Monoclinic In2ScGaZn2O8 from first principles

In2ScGaZn2O8 was built from InGaZnO4 (R3m) by replacing 50% of the Ga by Sc in an ordered pattern.

Method
Structure relaxed by PBEsol in the program Quantum ESPRESSO. Also run on that structure: r2SCAN (GPAW). Relaxed separately: the machine-learned potential SevenNet-l3i5.

Computing times, on virtual CPUs of a shared server
Method | k-points | One run
PBEsol (Quantum ESPRESSO) | 8×5×3 | 5.1 min on 8 CPUs
r2SCAN (GPAW) | 8×5×3 | not given
SevenNet-l3i5 | n/a | 1.1 s on 1 CPU
One run is the wall time to compute the 14-atom cell from scratch, at fixed geometry with those k-points, plus any analysis of its bands, orbitals and charges, which differs between methods.

Structure
The crystal is monoclinic (Pm). Its primitive cell in extended XYZ format, in Å:
14
Lattice="1.673 2.8977 0 5.024 -2.9006 -0.0009 1.6758 -0.9676 -8.6987" pbc="T T T"
O 5.019 -0.966 -0.995
O 1.674 -0.966 -0.98
O 3.348 -0.001 -7.618
O 5.019 -2.898 -7.56
O 5.09 -1.007 -5.544
O 1.622 -0.937 -5.546
O 3.349 -0.002 -3.457
O 5.02 -2.899 -3.557
Zn 5.034 -0.974 -2.971
Zn 1.66 -0.959 -2.941
Sc 3.354 -0.005 -5.547
Ga 5.032 -2.905 -5.573
In 5.025 -0.969 -8.65
In 1.671 -0.964 -8.657

Properties
Property | Method and value
Band gap (eV) | PBEsol gives 1.60, r2SCAN gives 2.12
Formation energy (eV/atom) | PBEsol gives −1.988, SevenNet-l3i5 gives −1.910
Volume per atom (Å³) | PBEsol gives 12.06, SevenNet-l3i5 gives 12.60
Bulk modulus (GPa) | SevenNet-l3i5 gives 146
Harmonic-mean electron mass (m_e) | PBEsol gives 0.244

In PBEsol the gap is nearly direct in this ordered cell; the valence edge is mainly O p and Zn d.

Stability
At 0 K, SevenNet-l3i5 finds no imaginary vibration in a supercell of 28 atoms.